Orthorhombic HfZr2Pt4Bi4 from first principles

This crystal was derived from HfZr2Pt4Sb4 (I-42m) by replacing Sb by Bi, then rearranging the Zr and Hf atoms into a pattern of space group Aem2.

VASP relaxed the cell in r2SCAN, with PBE PAW potentials (Zr_sv, Hf_pv, Pt, Bi_d), a 450 eV cutoff, Gaussian smearing of 0.02 eV. That geometry also served for the hybrid HSE06 (VASP). A copy was also relaxed with PBEsol (VASP).

Computing times, on virtual CPUs of a shared Intel Xeon server
Method | k-points | One run
r2SCAN (VASP) | 3×3×3 | not given
r2SCAN (GPAW) | 3×3×3 | 29 min on 8 CPUs
PBEsol (VASP) | 3×3×3 | not given
MGGAC (VASP) | 3×3×3 | not given
HSE06 (VASP) | 2×2×2 | not given
One run is the wall time to compute the 22-atom cell from scratch, at fixed geometry with those k-points, plus any analysis of its bands, orbitals and charges, which differs between methods.

Spin-orbit coupling is left out of the properties listed below, though the crystal holds Bi and Pt.

The crystal is orthorhombic, Aem2 (No. 39), with a = 9.233 Å, b = 9.232 Å, c = 12.683 Å. Its sites are Zr 4b (1/2, 0, 0.4994), 4c (0.249, 1/4, 3/4); Hf 4a (0, 0, 0.0006); Bi 4b (1/2, 0, 0.2489), 4a (0, 0, 0.2512), 4c (0.250, 1/4, 0.4754), 4c (0.250, 1/4, 0.0247); Pt 8d (0.247, 0.021, 0.6169), 4c (0.521, 1/4, 0.3814), 4c (0.021, 1/4, 0.8847).

Property | r2SCAN | HSE06 | PBEsol
Band gap (eV) | 0.50 | 0.77 | 0.28
Formation energy (eV/atom) | −0.761 | n/a | −0.653
Volume per atom (Å³) | 24.57 | n/a | 24.11
Harmonic-mean electron mass (m_e) | 0.237 | n/a | n/a

In GPAW, r2SCAN gives a band gap of 0.60 eV and a harmonic-mean electron mass of 0.288 m_e.

At 0 K, the machine-learned potential MACE-MPA-0+D3(BJ) finds no imaginary vibration at the zone centre. In r2SCAN another ordering, of space group Fmm2, lies 4 meV/atom lower.